Relaxed structures: In2AlN3

Hydrostatic pressure was applied to In2AlN3. The atoms and the lattice relaxed at each pressure.

In2AlN3 (P-3m1), relaxed in PBE (VASP):
{"group": "P-3m1", "cell": {"a": 3.179, "c": 7.877}, "sites": [["Al", "1a", 0, 0, 0], ["In", "2d", "1/3", "2/3", 0.6768], ["N", "1b", 0, 0, 0.5], ["N", "2d", "1/3", "2/3", 0.1398]]}

In2AlN3 (P-3m1), relaxed in revPBE+D3(BJ) (CP2K):
{"group": "P-3m1", "cell": {"a": 3.146, "c": 7.816}, "sites": [["Al", "1a", 0, 0, 0], ["In", "2d", "1/3", "2/3", 0.6778], ["N", "1b", 0, 0, 0.5], ["N", "2d", "1/3", "2/3", 0.1382]]}

In2AlN3 (P-3m1), at 2 GPa, relaxed in PBE (VASP):
{"group": "P-3m1", "cell": {"a": 3.167, "c": 7.85}, "sites": [["Al", "1a", 0, 0, 0], ["In", "2d", "1/3", "2/3", 0.6769], ["N", "1b", 0, 0, 0.5], ["N", "2d", "1/3", "2/3", 0.1397]]}

In2AlN3 (P-3m1), at 2 GPa, relaxed in LDA (ABINIT):
{"group": "P-3m1", "cell": {"a": 3.107, "c": 7.701}, "sites": [["Al", "1a", 0, 0, 0], ["In", "2d", "1/3", "2/3", 0.6768], ["N", "1b", 0, 0, 0.5], ["N", "2d", "1/3", "2/3", 0.1406]]}

In2AlN3 (P-3m1), at 2 GPa, relaxed in r2SCAN (VASP):
{"group": "P-3m1", "cell": {"a": 3.14, "c": 7.784}, "sites": [["Al", "1a", 0, 0, 0], ["In", "2d", "1/3", "2/3", 0.6767], ["N", "1b", 0, 0, 0.5], ["N", "2d", "1/3", "2/3", 0.1406]]}

In2AlN3 (P-3m1), at 2 GPa, relaxed in revPBE+D3(BJ) (CP2K):
{"group": "P-3m1", "cell": {"a": 3.135, "c": 7.791}, "sites": [["Al", "1a", 0, 0, 0], ["In", "2d", "1/3", "2/3", 0.6779], ["N", "1b", 0, 0, 0.5], ["N", "2d", "1/3", "2/3", 0.1381]]}

In2AlN3 (P-3m1), at 4 GPa, relaxed in PBE (VASP):
{"group": "P-3m1", "cell": {"a": 3.157, "c": 7.825}, "sites": [["Al", "1a", 0, 0, 0], ["In", "2d", "1/3", "2/3", 0.677], ["N", "1b", 0, 0, 0.5], ["N", "2d", "1/3", "2/3", 0.1397]]}

In2AlN3 (P-3m1), at 4 GPa, relaxed in LDA (ABINIT):
{"group": "P-3m1", "cell": {"a": 3.098, "c": 7.679}, "sites": [["Al", "1a", 0, 0, 0], ["In", "2d", "1/3", "2/3", 0.6768], ["N", "1b", 0, 0, 0.5], ["N", "2d", "1/3", "2/3", 0.1405]]}

In2AlN3 (P-3m1), at 4 GPa, relaxed in r2SCAN (VASP):
{"group": "P-3m1", "cell": {"a": 3.131, "c": 7.762}, "sites": [["Al", "1a", 0, 0, 0], ["In", "2d", "1/3", "2/3", 0.6768], ["N", "1b", 0, 0, 0.5], ["N", "2d", "1/3", "2/3", 0.1405]]}

In2AlN3 (P-3m1), at 4 GPa, relaxed in revPBE+D3(BJ) (CP2K):
{"group": "P-3m1", "cell": {"a": 3.125, "c": 7.768}, "sites": [["Al", "1a", 0, 0, 0], ["In", "2d", "1/3", "2/3", 0.6779], ["N", "1b", 0, 0, 0.5], ["N", "2d", "1/3", "2/3", 0.138]]}

In2AlN3 (P-3m1), at 8 GPa, relaxed in PBE (VASP):
{"group": "P-3m1", "cell": {"a": 3.136, "c": 7.777}, "sites": [["Al", "1a", 0, 0, 0], ["In", "2d", "1/3", "2/3", 0.6771], ["N", "1b", 0, 0, 0.5], ["N", "2d", "1/3", "2/3", 0.1395]]}

In2AlN3 (P-3m1), at 8 GPa, relaxed in LDA (ABINIT):
{"group": "P-3m1", "cell": {"a": 3.081, "c": 7.639}, "sites": [["Al", "1a", 0, 0, 0], ["In", "2d", "1/3", "2/3", 0.677], ["N", "1b", 0, 0, 0.5], ["N", "2d", "1/3", "2/3", 0.1403]]}

In2AlN3 (P-3m1), at 8 GPa, relaxed in revPBE+D3(BJ) (CP2K):
{"group": "P-3m1", "cell": {"a": 3.106, "c": 7.724}, "sites": [["Al", "1a", 0, 0, 0], ["In", "2d", "1/3", "2/3", 0.6781], ["N", "1b", 0, 0, 0.5], ["N", "2d", "1/3", "2/3", 0.1378]]}
